Relaxed structures: Fe3Pt4Ni

In Fe3Pt4Ni, one Fe atom in 12 (site 2 of 3) was replaced by Mn or Cu. All runs used one cell of 32 atoms, in which the atoms and the lattice relaxed.

Fe3Pt4Ni (Pmma), spin-polarized, relaxed in r2SCAN:
{"group": "Pmma", "cell": {"a": 8.703, "b": 5.478, "c": 4.601}, "sites": [["Fe", "2a", 0, 0, 0], ["Fe", "2e", 0.25, 0, 0.3456], ["Fe", "2f", 0.25, 0.5, 0.3413], ["Ni", "2b", 0, 0.5, 0], ["Pt", "4h", 0, 0.2502, 0.5], ["Pt", "4k", 0.25, 0.2536, 0.8584]]}

Fe3Pt4Ni (Pmma), spin-polarized, relaxed in PBEsol:
{"group": "Pmma", "cell": {"a": 8.623, "b": 5.386, "c": 4.58}, "sites": [["Fe", "2a", 0, 0, 0], ["Fe", "2e", 0.25, 0, 0.3371], ["Fe", "2f", 0.25, 0.5, 0.3362], ["Ni", "2b", 0, 0.5, 0], ["Pt", "4h", 0, 0.2499, 0.5], ["Pt", "4k", 0.25, 0.2527, 0.8518]]}

Mn substituting for Fe (site 2 of 3) in Fe3Pt4Ni (Pmma), 1 in 12, spin-polarized, relaxed in r2SCAN (doubtful: the cells may differ in a second way, such as a distortion that only some of them made, so their differences needn't come from the stated change):
{"group": "Amm2", "cell": {"a": 8.722, "b": 10.997, "c": 9.194}, "sites": [["Fe", "2a", 0, 0, 0.3235], ["Fe", "2a", 0, 0, 0.8259], ["Fe", "2b", 0.5, 0, 0.6737], ["Fe", "4c", 0.243, 0, 0.9962], ["Fe", "4c", 0.2549, 0, 0.5015], ["Fe", "4d", 0, 0.244, 0.8282], ["Fe", "4e", 0.5, 0.2442, 0.672], ["Mn", "2b", 0.5, 0, 0.1782], ["Ni", "8f", 0.2505, 0.2485, 0.0006], ["Pt", "4d", 0, 0.126, 0.5662], ["Pt", "4d", 0, 0.1277, 0.0721], ["Pt", "4e", 0.5, 0.1266, 0.9314], ["Pt", "4e", 0.5, 0.1282, 0.4291], ["Pt", "8f", 0.2474, 0.1259, 0.2519], ["Pt", "8f", 0.2498, 0.125, 0.749]]}

Mn substituting for Fe (site 2 of 3) in Fe3Pt4Ni (Pmma), 1 in 12, spin-polarized, relaxed in PBEsol:
{"group": "Amm2", "cell": {"a": 8.632, "b": 10.795, "c": 9.158}, "sites": [["Fe", "2a", 0, 0, 0.3315], ["Fe", "2a", 0, 0, 0.832], ["Fe", "2b", 0.5, 0, 0.6692], ["Fe", "4c", 0.2443, 0, 0.9964], ["Fe", "4c", 0.2496, 0, 0.4986], ["Fe", "4d", 0, 0.2496, 0.8323], ["Fe", "4e", 0.5, 0.2445, 0.6691], ["Mn", "2b", 0.5, 0, 0.1724], ["Ni", "8f", 0.25, 0.2497, 0.9998], ["Pt", "4d", 0, 0.1263, 0.574], ["Pt", "4d", 0, 0.1268, 0.0748], ["Pt", "4e", 0.5, 0.1263, 0.9282], ["Pt", "4e", 0.5, 0.1268, 0.4259], ["Pt", "8f", 0.2493, 0.1256, 0.2496], ["Pt", "8f", 0.2501, 0.1247, 0.7496]]}

Cu substituting for Fe (site 2 of 3) in Fe3Pt4Ni (Pmma), 1 in 12, spin-polarized, relaxed in r2SCAN (doubtful: the cells may differ in a second way, such as a distortion that only some of them made, so their differences needn't come from the stated change):
{"group": "Amm2", "cell": {"a": 8.726, "b": 10.986, "c": 9.159}, "sites": [["Cu", "2b", 0.5, 0, 0.1786], ["Fe", "2a", 0, 0, 0.3229], ["Fe", "2a", 0, 0, 0.8147], ["Fe", "2b", 0.5, 0, 0.6757], ["Fe", "4c", 0.2519, 0, 0.5016], ["Fe", "4c", 0.2549, 0, 0.004], ["Fe", "4d", 0, 0.2404, 0.3232], ["Fe", "4e", 0.5, 0.2437, 0.6734], ["Ni", "8f", 0.2509, 0.2474, 0.5013], ["Pt", "4d", 0, 0.1259, 0.0607], ["Pt", "4d", 0, 0.127, 0.5696], ["Pt", "4e", 0.5, 0.1265, 0.4291], ["Pt", "4e", 0.5, 0.1274, 0.9336], ["Pt", "8f", 0.2479, 0.1251, 0.7548], ["Pt", "8f", 0.2491, 0.1249, 0.2484]]}

Cu substituting for Fe (site 2 of 3) in Fe3Pt4Ni (Pmma), 1 in 12, spin-polarized, relaxed in PBEsol:
{"group": "Amm2", "cell": {"a": 8.625, "b": 10.787, "c": 9.134}, "sites": [["Cu", "2b", 0.5, 0, 0.1715], ["Fe", "2a", 0, 0, 0.3308], ["Fe", "2a", 0, 0, 0.829], ["Fe", "2b", 0.5, 0, 0.6694], ["Fe", "4c", 0.2475, 0, 0.9987], ["Fe", "4c", 0.2504, 0, 0.4998], ["Fe", "4d", 0, 0.2484, 0.3306], ["Fe", "4e", 0.5, 0.2457, 0.6693], ["Ni", "8f", 0.2505, 0.2498, 0.0004], ["Pt", "4d", 0, 0.1263, 0.5735], ["Pt", "4d", 0, 0.1266, 0.0727], ["Pt", "4e", 0.5, 0.1262, 0.4263], ["Pt", "4e", 0.5, 0.1267, 0.9275], ["Pt", "8f", 0.2487, 0.1253, 0.25], ["Pt", "8f", 0.2498, 0.1247, 0.7503]]}
